Relaxed structures: Ga4BP5

In Ga4BP5, every Ga atom was replaced by Al or In. Each began in the structure of Ga4BP5, and the atoms and the lattice relaxed within its symmetry.

In4BP5 (I-4m2), held on the lattice of Ga4BP5, relaxed in r2SCAN:
{"group": "I-4m2", "cell": {"a": 3.707, "c": 26.763}, "sites": [["B", "2a", 0, 0, 0], ["In", "4e", 0, 0, 0.1956], ["In", "4e", 0, 0, 0.4131], ["P", "2d", 0, 0.5, 0.75], ["P", "4f", 0, 0.5, 0.1412], ["P", "4f", 0, 0.5, 0.5315]]}

In4BP5 (I-4m2), held on the lattice of Ga4BP5, relaxed in PBEsol:
{"group": "I-4m2", "cell": {"a": 3.694, "c": 26.688}, "sites": [["B", "2a", 0, 0, 0], ["In", "4e", 0, 0, 0.1952], ["In", "4e", 0, 0, 0.4141], ["P", "2d", 0, 0.5, 0.75], ["P", "4f", 0, 0.5, 0.1405], ["P", "4f", 0, 0.5, 0.5301]]}
